Relaxed structures from a DFT study of interstitial Pt in SiC (F-43m)

They can include metastable forms and reference structures, such as a clean host or a free molecule. Learned potentials proposed many of the starting structures, and made any amorphous part.

A periodic cell (C36PtSi36, charge +3, net moment 1 μB), relaxed in DD-RSH-CAM:
73
Lattice="0 -4.3567 8.7134 8.7134 0 4.3567 -4.3567 8.7134 0" pbc="T T T"
C 1.086 1.079 1.085
C -1.102 3.231 1.081
Si -2.18 4.34 2.141
Si 0.01 6.547 2.137
Si 2.166 -0.013 2.172
Si -0.008 2.157 2.156
C 1.075 -1.104 3.246
C -1.085 1.008 3.182
C -1.106 5.471 3.192
C 1.094 7.602 3.246
C 3.256 1.057 3.251
C 1.076 3.238 3.254
C 3.251 5.412 3.267
Si 0.121 4.511 4.21
Si -0.012 -0.039 4.343
Si 4.352 -0.034 4.329
Si 2.186 2.152 4.329
Si 4.343 4.33 4.348
Si -2.183 6.537 4.318
Si 2.196 6.536 4.338
Si 8.668 0.012 4.393
Si 6.517 2.137 4.36
C 3.289 -1.147 5.418
C 1.157 1 5.415
C 5.431 1.045 5.432
C 3.243 3.241 5.412
C -1.071 3.878 5.401
C 5.422 5.415 5.441
C -3.321 5.484 5.403
C 1.139 5.46 5.445
C 3.265 7.584 5.429
Pt -1.766 2.34 6.103
Si -0.042 -2.174 6.536
Si 2.23 -0.09 6.516
Si 6.519 -0.081 6.471
Si 4.307 2.139 6.465
Si 2.203 4.337 6.513
Si 0.02 6.517 6.513
Si 4.346 6.511 6.531
Si 0.333 1.923 6.731
Si -2.327 4.608 6.669
C 1.092 -1.123 7.614
C 5.449 -1.122 7.609
C 3.269 1.05 7.609
C 1.144 3.252 7.649
C 5.394 3.253 7.551
C 3.266 5.416 7.611
C -1.115 0.995 7.678
C -3.316 3.279 7.672
C -1.06 5.483 7.663
Si 6.32 1.933 8.363
Si 2.166 -2.178 8.743
Si 6.526 -2.222 8.691
Si 0.025 -0.074 8.745
Si 4.322 -0.082 8.673
Si 2.225 2.144 8.74
Si 0.003 4.336 8.716
Si 4.339 4.335 8.698
Si -2.198 2.169 8.799
C 5.444 -3.293 9.79
C 3.272 -1.109 9.81
C 7.605 -1.12 9.777
C 5.378 1 9.817
C 1.093 1.064 9.787
C -1.091 3.268 9.789
C 3.273 3.257 9.803
Si 4.345 -2.227 10.884
Si 6.503 -0.17 10.902
Si 2.182 -0.022 10.878
Si 4.268 2.167 10.908
Si 2.17 4.346 10.885
C 7.612 -3.281 11.975
C 5.412 -1.149 11.997

A periodic cell (C36PtSi36, charge +2), relaxed in DD-RSH-CAM:
73
Lattice="0 -4.3567 8.7134 8.7134 0 4.3567 -4.3567 8.7134 0" pbc="T T T"
C 1.084 1.079 1.088
C -1.103 3.231 1.085
Si -2.184 4.345 2.138
Si 0.004 6.541 2.14
Si 2.163 -0.014 2.171
Si -0.007 2.156 2.157
C 1.073 -1.102 3.249
C -1.088 1.003 3.169
C -1.109 5.464 3.195
C 1.091 7.599 3.248
C 3.257 1.055 3.252
C 1.079 3.238 3.252
C 3.251 5.418 3.265
Si 0.099 4.48 4.23
Si -0.017 -0.03 4.347
Si 4.349 -0.039 4.332
Si 2.184 2.151 4.326
Si 4.34 4.337 4.348
Si -2.192 6.528 4.325
Si 2.193 6.529 4.338
Si 8.685 0.012 4.376
Si 6.516 2.139 4.362
C 3.289 -1.155 5.421
C 1.172 0.993 5.419
C 5.426 1.045 5.432
C 3.24 3.242 5.411
C -1.092 3.893 5.423
C 5.422 5.423 5.435
C -3.342 5.498 5.414
C 1.136 5.452 5.444
C 3.268 7.584 5.418
Pt -1.706 2.26 6.052
Si -0.045 -2.174 6.532
Si 2.23 -0.096 6.521
Si 6.521 -0.084 6.467
Si 4.301 2.141 6.467
Si 2.202 4.34 6.517
Si 0.014 6.504 6.521
Si 4.346 6.515 6.528
Si -2.28 4.602 6.62
Si 0.351 1.935 6.734
C 5.383 3.263 7.539
C 1.09 -1.125 7.618
C 5.447 -1.123 7.606
C 3.266 1.048 7.613
C 3.265 5.421 7.61
C -1.106 0.994 7.695
C -3.298 3.294 7.652
C 1.159 3.26 7.665
C -1.07 5.492 7.681
Si 6.318 1.945 8.352
Si 2.172 -2.18 8.748
Si 6.524 -2.218 8.692
Si 0.021 -0.072 8.742
Si 4.324 -0.082 8.684
Si 2.228 2.146 8.75
Si -0.003 4.342 8.715
Si 4.34 4.343 8.706
Si -2.201 2.179 8.775
C 5.443 -3.291 9.795
C 3.263 -1.112 9.812
C 7.598 -1.115 9.781
C 5.36 1.006 9.805
C 1.093 1.063 9.793
C -1.092 3.267 9.79
C 3.276 3.259 9.81
Si 4.341 -2.223 10.883
Si 6.499 -0.161 10.901
Si 2.182 -0.024 10.884
Si 4.29 2.176 10.913
Si 2.17 4.346 10.889
C 7.605 -3.278 11.978
C 5.408 -1.145 11.998

A periodic cell (C36PtSi36, charge +1, net moment 1 μB), relaxed in DD-RSH-CAM:
73
Lattice="0 -4.3567 8.7134 8.7134 0 4.3567 -4.3567 8.7134 0" pbc="T T T"
C 1 1.138 1.025
C -1.118 3.285 1.075
Si 1.96 0.018 2.121
Si -0.033 2.224 2.178
Si -2.201 4.363 2.173
Si 2.157 4.379 2.174
Si -0.015 6.411 2.157
Pt 4.219 0.088 2.637
C 2.892 1.478 3.041
C 1.051 -1.08 3.291
C -1.064 1.116 3.298
C 1.014 3.352 3.266
C 3.282 5.421 3.268
C -1.128 5.453 3.281
C 1.257 7.462 3.267
Si 6.524 2.179 4.343
Si -0.002 0.025 4.384
Si -2.181 2.197 4.364
Si 2.071 2.292 4.398
Si -0.041 4.392 4.38
Si 4.356 4.354 4.364
Si 2.237 6.47 4.416
Si -2.18 6.564 4.359
Si 4.58 -0.208 4.727
C 5.43 5.449 5.446
C -3.274 5.464 5.439
C 3.252 -1.134 5.547
C 1.081 1.106 5.463
C 5.509 1.116 5.539
C -1.106 3.282 5.46
C 3.266 3.281 5.454
C 1.084 5.434 5.48
C 3.285 7.625 5.468
Si -0.001 -2.158 6.522
Si -0.02 2.186 6.543
Si -2.205 4.364 6.533
Si 4.355 6.526 6.547
Si 2.166 0.027 6.557
Si 6.598 0.01 6.594
Si 4.35 2.205 6.551
Si 2.182 4.356 6.554
Si 0.004 6.497 6.602
C 1.07 -1.073 7.609
C 5.455 -1.072 7.625
C -1.109 1.094 7.616
C 3.263 1.119 7.607
C -3.298 3.27 7.609
C 1.088 3.26 7.614
C 5.446 3.279 7.625
C -1.121 5.438 7.638
C 3.271 5.448 7.622
Si -0.014 4.347 8.643
Si 2.152 -2.154 8.693
Si 6.562 -2.15 8.696
Si -0.024 -0.001 8.692
Si 4.358 0.046 8.677
Si -2.218 2.162 8.683
Si 2.172 2.186 8.701
Si 4.369 4.37 8.701
C 5.472 -3.235 9.72
C 3.232 -1.009 9.727
C -1.14 3.23 9.724
C 7.623 -1.073 9.803
C 1.084 1.076 9.763
C 5.445 1.093 9.793
C 3.289 3.254 9.768
Si 4.344 -1.981 10.827
Si 6.537 0.014 10.881
Si 4.353 2.167 10.883
Si 2.286 4.355 10.856
C 7.616 -3.252 11.963
C 5.452 -1.064 11.985
Si 4.32 4.356 13.039

A periodic cell (C36PtSi36), relaxed in DD-RSH-CAM:
73
Lattice="0 -4.3567 8.7134 8.7134 0 4.3567 -4.3567 8.7134 0" pbc="T T T"
C -1.099 3.236 1.099
C 1.048 1.093 1.153
Si 2.175 -0.014 2.239
Si -0.024 2.156 2.203
Si -2.187 4.283 2.225
Si 2.171 4.305 2.18
Si 0.025 6.478 2.195
C 1.064 -1.102 3.257
C -1.1 1.052 3.273
C 3.275 1.076 3.278
C 1.1 3.224 3.253
C -1.082 5.402 3.274
C 3.23 5.363 3.261
C 1.105 7.586 3.275
Si 4.373 -0.014 4.343
Si 0.052 4.319 4.31
Si -2.171 6.553 4.299
Si -0.016 -0.028 4.367
Si 2.166 2.145 4.365
Si 6.53 2.153 4.363
Si 4.328 4.303 4.367
Si 2.188 6.484 4.353
Si 4.202 8.629 4.421
C -1.038 3.201 5.333
C -3.307 5.476 5.326
C 3.274 -1.087 5.407
C 5.448 1.062 5.448
C 1.102 5.405 5.418
C 1.068 1.062 5.452
C 3.249 3.218 5.454
C 5.4 5.322 5.543
C 3.186 7.567 5.526
Si -1.986 4.531 6.136
Si 0.007 -2.225 6.539
Si 2.177 -0.024 6.517
Si 4.345 2.135 6.534
Si -0.033 2.154 6.544
Si 2.168 4.322 6.523
Si 0.071 6.578 6.464
Si 6.518 -0.015 6.569
Si 4.327 6.491 6.559
C 1.082 -1.109 7.609
C 5.461 -1.084 7.631
C -1.109 1.031 7.626
C 3.263 1.043 7.62
C 1.095 3.219 7.612
C 5.429 3.2 7.644
C 3.233 5.401 7.629
C -0.881 5.637 7.612
Pt -2.171 4.241 8.233
Si 6.531 -2.197 8.715
Si 2.189 -2.097 8.727
Si -0.009 -0.038 8.716
Si 4.363 -0.032 8.709
Si 2.176 2.128 8.704
Si 6.518 2.115 8.704
Si 0.131 4.333 8.74
Si 4.326 4.307 8.69
Si -2.252 1.958 8.782
C 5.474 -3.28 9.842
C 3.287 -1.097 9.825
C 7.623 -1.131 9.812
C 1.092 1.038 9.797
C 5.443 1.039 9.798
C 3.25 3.223 9.789
C -1.059 3.187 9.899
Si 4.357 -2.2 10.903
Si 6.522 -0.047 10.889
Si 4.304 2.084 10.867
Si 2.191 4.313 10.903
C 7.618 -3.306 11.989
C 5.439 -1.12 11.994
C 5.112 2.906 12.208

A periodic cell (C36PtSi36, charge +4), relaxed in DD-RSH-CAM:
73
Lattice="0 -4.3567 8.7134 8.7134 0 4.3567 -4.3567 8.7134 0" pbc="T T T"
Si 0 0.003 0.019
C 1.099 1.072 1.104
C -1.084 3.254 1.094
Si 2.228 -0.014 2.14
Si -2.158 4.392 2.134
Si 0.04 2.196 2.172
Si 0.023 6.525 2.185
C 1.206 -1.21 3.173
C -1.076 1.071 3.273
C 3.25 1.055 3.288
C 1.105 3.26 3.259
C -1.062 5.41 3.267
C 3.274 5.438 3.272
C 1.095 7.617 3.275
Si 0.198 -0.201 4.175
Si 2.181 2.191 4.326
Si 0.05 4.352 4.331
Si 4.363 -0.023 4.367
Si 6.549 2.117 4.415
Si 4.308 4.353 4.393
Si -2.116 6.477 4.372
Si 2.178 6.534 4.359
C 5.456 5.438 5.404
C 3.268 -1.102 5.454
Pt -1.083 1.079 5.454
C 1.095 1.074 5.458
C 5.444 1.061 5.482
C -1.074 3.258 5.458
C 3.224 3.257 5.456
C -3.256 5.439 5.451
C 1.092 5.437 5.452
C 3.273 7.622 5.457
Si 6.507 -0.052 6.54
Si 4.311 2.158 6.501
Si 2.214 4.404 6.542
Si -0.004 6.516 6.536
Si 4.362 6.5 6.49
Si 0.037 -2.199 6.582
Si 2.198 -0.047 6.574
Si -2.196 4.363 6.578
Si 0.2 2.359 6.737
C 5.346 3.366 7.524
C 1.107 -1.109 7.644
C 5.438 -1.108 7.632
C -1.069 1.086 7.63
C 3.272 1.083 7.637
C -3.262 3.275 7.641
C -1.075 5.431 7.636
C 3.278 5.484 7.633
C 1.208 3.367 7.739
Si 6.352 2.358 8.532
Si 2.196 -2.197 8.732
Si 6.504 -2.184 8.702
Si 0.046 -0.037 8.735
Si 4.349 -0.043 8.695
Si -2.191 2.21 8.717
Si 4.322 4.401 8.734
Si 2.235 2.165 8.775
Si 0.015 4.395 8.765
C 5.463 -3.255 9.84
C 3.285 -1.1 9.817
C 7.632 -1.097 9.818
C 1.102 1.081 9.804
C 5.448 1.079 9.816
C -1.054 3.247 9.786
C 3.301 3.269 9.83
Si 4.319 -2.228 10.906
Si 2.196 0 10.889
Si 4.359 2.206 10.943
Si 2.187 4.351 10.917
Si 6.348 -0.198 11.089
C 7.63 -3.269 11.994
C 5.35 -1.205 12.103

A periodic cell (C36PtSi36, charge +1, net moment 1 μB), relaxed in HSE06:
73
Lattice="0 -4.3567 8.7134 8.7134 0 4.3567 -4.3567 8.7134 0" pbc="T T T"
C -1.104 3.268 1.096
C 1.045 1.129 1.156
Si -0.04 2.187 2.209
Si -2.191 4.318 2.216
Si 2.155 4.323 2.178
Si 0.031 6.511 2.197
Si 2.17 0.019 2.253
C 1.062 -1.073 3.258
C -1.112 1.078 3.278
C 3.272 1.105 3.282
C 1.087 3.25 3.254
C -1.087 5.437 3.263
C 3.206 5.376 3.274
C 1.102 7.616 3.278
Si 4.368 0.013 4.348
Si 0.042 4.352 4.304
Si -2.175 6.582 4.297
Si -0.022 0.002 4.368
Si 8.518 -0.007 4.42
Si 2.163 2.175 4.364
Si 6.515 2.19 4.365
Si 4.319 4.323 4.365
Si 2.17 6.51 4.357
C -3.295 5.498 5.346
C 3.269 -1.069 5.414
C 1.069 1.089 5.448
C -1.05 3.246 5.352
C 1.086 5.431 5.427
C 5.443 1.089 5.451
C 3.246 3.245 5.454
C 5.396 5.367 5.516
C 3.189 7.592 5.514
Si -1.972 4.575 6.167
Si 0 -2.188 6.535
Si 4.413 -2.117 6.477
Si 2.174 0.004 6.516
Si -0.024 2.178 6.537
Si 4.341 2.164 6.534
Si 2.17 4.349 6.523
Si 6.505 0.009 6.57
Si 4.331 6.524 6.557
C 1.081 -1.085 7.605
C 5.448 -1.072 7.633
C -1.093 1.045 7.61
C 3.261 1.07 7.619
C 1.092 3.247 7.609
C 5.427 3.236 7.639
C 3.242 5.43 7.627
C -0.934 5.609 7.616
Pt -2.249 4.204 8.266
Si 6.534 -2.175 8.713
Si 2.176 -2.065 8.727
Si -0.002 -0.018 8.714
Si 4.356 -0.007 8.707
Si 2.171 2.154 8.699
Si 6.511 2.153 8.706
Si 4.332 4.335 8.692
Si 0.132 4.358 8.732
Si -2.19 1.959 8.776
C 5.469 -3.255 9.832
C 3.28 -1.074 9.821
C 7.617 -1.104 9.805
C 1.088 1.068 9.797
C 5.437 1.066 9.801
C 3.249 3.251 9.79
C -1.051 3.236 9.893
Si 4.353 -2.177 10.9
Si 6.517 -0.026 10.886
Si 4.254 2.067 10.853
Si 2.182 4.343 10.899
C 7.598 -3.259 11.978
C 5.429 -1.091 11.989
C 5.054 2.908 12.204

A periodic cell (C36PtSi36, charge +1, net moment 1 μB), relaxed in DD-RSH-CAM:
73
Lattice="0 -4.3567 8.7134 8.7134 0 4.3567 -4.3567 8.7134 0" pbc="T T T"
C -1.103 3.268 1.096
C 1.046 1.128 1.156
Si 2.17 0.019 2.25
Si -0.04 2.187 2.21
Si -2.191 4.318 2.216
Si 2.155 4.323 2.178
Si 0.031 6.511 2.198
C 1.062 -1.072 3.257
C -1.112 1.078 3.278
C 3.272 1.105 3.281
C 1.088 3.25 3.254
C -1.087 5.436 3.263
C 3.205 5.375 3.274
C 1.102 7.616 3.279
Si 4.367 0.013 4.348
Si 0.042 4.351 4.303
Si -2.175 6.583 4.296
Si -0.021 0.002 4.368
Si 8.521 -0.007 4.422
Si 2.163 2.174 4.364
Si 6.516 2.189 4.365
Si 4.319 4.322 4.365
Si 2.17 6.511 4.358
C -1.049 3.245 5.35
C -3.296 5.5 5.343
C 3.269 -1.069 5.414
C 1.069 1.089 5.448
C 1.085 5.431 5.427
C 5.443 1.088 5.451
C 3.246 3.245 5.455
C 5.396 5.367 5.517
C 3.189 7.592 5.515
Si -1.971 4.577 6.16
Si 0 -2.188 6.535
Si 4.413 -2.118 6.477
Si 2.173 0.004 6.517
Si -0.024 2.179 6.537
Si 4.341 2.164 6.534
Si 2.17 4.349 6.524
Si 6.505 0.008 6.57
Si 4.331 6.524 6.558
C 1.081 -1.085 7.606
C 5.448 -1.072 7.634
C -1.093 1.045 7.611
C 3.26 1.07 7.62
C 1.091 3.248 7.609
C 5.427 3.235 7.638
C 3.241 5.43 7.627
C -0.932 5.612 7.62
Pt -2.248 4.2 8.251
Si 6.534 -2.175 8.713
Si 2.176 -2.068 8.729
Si -0.001 -0.018 8.714
Si 4.355 -0.007 8.707
Si 2.171 2.154 8.699
Si 6.511 2.152 8.705
Si 4.332 4.335 8.691
Si 0.131 4.358 8.734
Si -2.188 1.961 8.779
C 5.47 -3.255 9.833
C 3.28 -1.074 9.821
C 7.617 -1.104 9.805
C 1.088 1.068 9.798
C 5.437 1.066 9.801
C 3.25 3.251 9.791
C -1.051 3.236 9.894
Si 4.353 -2.177 10.901
Si 6.518 -0.026 10.887
Si 4.253 2.066 10.853
Si 2.183 4.343 10.9
C 7.6 -3.26 11.978
C 5.429 -1.091 11.99
C 5.049 2.904 12.208

A periodic cell (C36PtSi36, charge +1, atomic moments summing to 0.6 μB), relaxed in r2SCAN:
73
Lattice="0 -4.3567 8.7134 8.7134 0 4.3567 -4.3567 8.7134 0" pbc="T T T"
C -1.104 3.268 1.097
C 1.044 1.129 1.163
Si -0.04 2.188 2.211
Si -2.191 4.319 2.216
Si 2.156 4.323 2.178
Si 0.031 6.51 2.199
Si 2.17 0.019 2.256
C 1.061 -1.074 3.26
C -1.112 1.078 3.278
C 3.273 1.105 3.282
C 1.088 3.251 3.255
C -1.087 5.436 3.264
C 3.206 5.376 3.273
C 1.102 7.615 3.279
Si 4.369 0.013 4.348
Si 0.042 4.352 4.304
Si -2.175 6.582 4.297
Si -0.022 0.002 4.368
Si 8.522 -0.007 4.419
Si 2.163 2.175 4.364
Si 6.516 2.19 4.364
Si 4.319 4.322 4.365
Si 2.17 6.51 4.357
C -1.049 3.243 5.349
C -3.297 5.498 5.343
C 3.27 -1.069 5.413
C 1.07 1.089 5.448
C 1.087 5.432 5.426
C 5.444 1.09 5.45
C 3.246 3.245 5.455
C 5.396 5.366 5.517
C 3.19 7.593 5.514
Si -1.974 4.573 6.158
Si -0.002 -2.188 6.534
Si 4.415 -2.116 6.476
Si 2.174 0.004 6.517
Si -0.023 2.177 6.537
Si 4.342 2.165 6.534
Si 2.17 4.349 6.523
Si 6.506 0.009 6.569
Si 4.33 6.524 6.558
C 1.081 -1.086 7.605
C 5.449 -1.07 7.633
C -1.093 1.045 7.61
C 3.261 1.07 7.618
C 1.092 3.246 7.608
C 5.427 3.236 7.639
C 3.241 5.43 7.627
C -0.927 5.618 7.619
Pt -2.247 4.208 8.256
Si 6.533 -2.175 8.713
Si 2.175 -2.066 8.729
Si -0.002 -0.018 8.714
Si 4.356 -0.007 8.707
Si 2.171 2.152 8.699
Si 6.51 2.152 8.705
Si 4.331 4.335 8.691
Si 0.132 4.356 8.733
Si -2.191 1.959 8.774
C 5.469 -3.256 9.832
C 3.281 -1.074 9.821
C 7.616 -1.103 9.805
C 1.088 1.067 9.798
C 5.436 1.067 9.801
C 3.249 3.25 9.79
C -1.051 3.235 9.901
Si 4.353 -2.178 10.901
Si 6.517 -0.026 10.886
Si 4.255 2.068 10.853
Si 2.183 4.342 10.899
C 7.599 -3.26 11.978
C 5.429 -1.091 11.989
C 5.05 2.903 12.207
